Relaxed structures: CaRh2Ge2

Films of CaRh2Ge2 with (100) faces were cut to different thicknesses. Each has the bulk's composition, and bare surfaces. The in-plane lattice was held at the bulk's, and all atoms relaxed.

CaRh2Ge2 (I4/mmm), relaxed in r2SCAN+rVV10:
{"group": "I4/mmm", "cell": {"a": 4.127, "c": 10.364}, "sites": [["Ca", "2a", 0, 0, 0], ["Ge", "4e", 0, 0, 0.3741], ["Rh", "4d", 0, 0.5, 0.25]]}

The (100) surface of CaRh2Ge2 (I4/mmm), 4.1 Å film, relaxed in r2SCAN:
10
Lattice="4.1403 0 0 0 10.4125 0 0 0 15.0587" pbc="T T F"
Ge 2.07 1.382 6.306
Ge 2.07 9.03 6.306
Rh 0 2.5 6.652
Rh 0 7.913 6.652
Ca 2.07 5.206 6.807
Ca 0 0 8.252
Rh 2.07 2.707 8.407
Rh 2.07 7.706 8.407
Ge 0 3.824 8.752
Ge 0 6.589 8.752

The (100) surface of CaRh2Ge2 (I4/mmm), 4.1 Å film, relaxed in PBEsol:
10
Lattice="4.1174 0 0 0 10.3438 0 0 0 15.0587" pbc="T T F"
Ge 2.059 1.36 6.294
Ge 2.059 8.984 6.294
Rh 0 2.491 6.662
Rh 0 7.853 6.662
Ca 2.059 5.172 6.804
Ca 0 0 8.255
Rh 2.059 2.681 8.397
Rh 2.059 7.663 8.397
Ge 0 3.812 8.765
Ge 0 6.532 8.765

The (100) surface of CaRh2Ge2 (I4/mmm), 4.1 Å film, relaxed in r2SCAN+rVV10:
10
Lattice="4.1281 0 0 0 10.3634 0 0 0 15.0587" pbc="T T F"
Ge 2.064 1.37 6.304
Ge 2.064 8.993 6.304
Rh 0 2.496 6.652
Rh 0 7.867 6.652
Ca 2.064 5.182 6.788
Ca 0 0 8.271
Rh 2.064 2.686 8.407
Rh 2.064 7.678 8.407
Ge 0 3.812 8.755
Ge 0 6.552 8.755

The (100) surface of CaRh2Ge2 (I4/mmm), 6.2 Å film, relaxed in r2SCAN:
15
Lattice="4.1403 0 0 0 10.4125 0 0 0 17.1175" pbc="T T F"
Ge 2.07 1.374 6.389
Ge 2.07 9.039 6.389
Ca 2.07 5.206 6.499
Rh 0 2.53 6.627
Rh 0 7.882 6.627
Ca 0 0 8.559
Rh 2.07 2.637 8.559
Ge 0 3.923 8.559
Ge 0 6.49 8.559
Rh 2.07 7.775 8.559
Rh 0 2.53 10.49
Rh 0 7.882 10.49
Ca 2.07 5.206 10.618
Ge 2.07 1.374 10.728
Ge 2.07 9.039 10.728

The (100) surface of CaRh2Ge2 (I4/mmm), 6.2 Å film, relaxed in PBEsol:
15
Lattice="4.1174 0 0 0 10.3438 0 0 0 17.1175" pbc="T T F"
Ge 2.059 1.346 6.394
Ge 2.059 8.998 6.394
Ca 2.059 5.172 6.514
Rh 0 2.514 6.634
Rh 0 7.83 6.634
Ca 0 0 8.559
Rh 2.059 2.61 8.559
Ge 0 3.904 8.559
Ge 0 6.44 8.559
Rh 2.059 7.734 8.559
Rh 0 2.514 10.483
Rh 0 7.83 10.483
Ca 2.059 5.172 10.603
Ge 2.059 1.346 10.724
Ge 2.059 8.998 10.724

The (100) surface of CaRh2Ge2 (I4/mmm), 6.2 Å film, relaxed in r2SCAN+rVV10:
15
Lattice="4.1281 0 0 0 10.3634 0 0 0 17.1175" pbc="T T F"
Ge 2.064 1.356 6.392
Ge 2.064 9.007 6.392
Ca 2.064 5.182 6.493
Rh 0 2.52 6.628
Rh 0 7.844 6.628
Ca 0 0 8.559
Rh 2.064 2.617 8.559
Ge 0 3.907 8.559
Ge 0 6.456 8.559
Rh 2.064 7.746 8.559
Rh 0 2.52 10.489
Rh 0 7.844 10.489
Ca 2.064 5.182 10.625
Ge 2.064 1.356 10.725
Ge 2.064 9.007 10.725

The (100) surface of CaRh2Ge2 (I4/mmm), 8.2 Å film, relaxed in r2SCAN:
20
Lattice="4.1403 0 0 0 10.4125 0 0 0 19.1762" pbc="T T F"
Ge 2.07 1.392 6.352
Ge 2.07 9.02 6.352
Ca 2.07 5.206 6.539
Rh 0 2.562 6.636
Rh 0 7.85 6.636
Ca 0 0 8.348
Rh 2.07 2.636 8.552
Ge 0 3.912 8.616
Ge 0 6.501 8.616
Rh 2.07 7.776 8.552
Ge 2.07 1.294 10.561
Rh 0 2.57 10.624
Rh 0 7.843 10.624
Ge 2.07 9.118 10.561
Ca 2.07 5.206 10.828
Rh 2.07 2.644 12.541
Rh 2.07 7.769 12.541
Ca 0 0 12.637
Ge 0 3.814 12.824
Ge 0 6.599 12.824

The (100) surface of CaRh2Ge2 (I4/mmm), 8.2 Å film, relaxed in PBEsol:
20
Lattice="4.1174 0 0 0 10.3438 0 0 0 19.1762" pbc="T T F"
Ge 2.059 1.366 6.362
Ge 2.059 8.978 6.362
Rh 0 2.544 6.648
Ca 2.059 5.172 6.556
Rh 0 7.8 6.648
Ca 0 0 8.367
Rh 2.059 2.615 8.554
Ge 0 3.894 8.622
Ge 0 6.45 8.622
Rh 2.059 7.729 8.554
Ge 2.059 1.278 10.554
Rh 0 2.557 10.622
Rh 0 7.787 10.622
Ge 2.059 9.065 10.554
Ca 2.059 5.172 10.81
Rh 2.059 2.628 12.528
Rh 2.059 7.716 12.528
Ca 0 0 12.62
Ge 0 3.806 12.814
Ge 0 6.538 12.814

The (100) surface of CaRh2Ge2 (I4/mmm), 8.2 Å film, relaxed in r2SCAN+rVV10:
20
Lattice="4.1281 0 0 0 10.3634 0 0 0 19.1762" pbc="T T F"
Ge 2.064 1.378 6.357
Ge 2.064 8.986 6.357
Ca 2.064 5.182 6.532
Rh 0 2.551 6.64
Rh 0 7.812 6.64
Ca 0 0 8.364
Rh 2.064 2.621 8.554
Ge 0 3.898 8.618
Ge 0 6.466 8.618
Rh 2.064 7.742 8.554
Ge 2.064 1.284 10.558
Rh 0 2.561 10.623
Rh 0 7.803 10.623
Ge 2.064 9.079 10.558
Ca 2.064 5.182 10.812
Rh 2.064 2.63 12.536
Rh 2.064 7.733 12.536
Ca 0 0 12.645
Ge 0 3.804 12.82
Ge 0 6.559 12.82
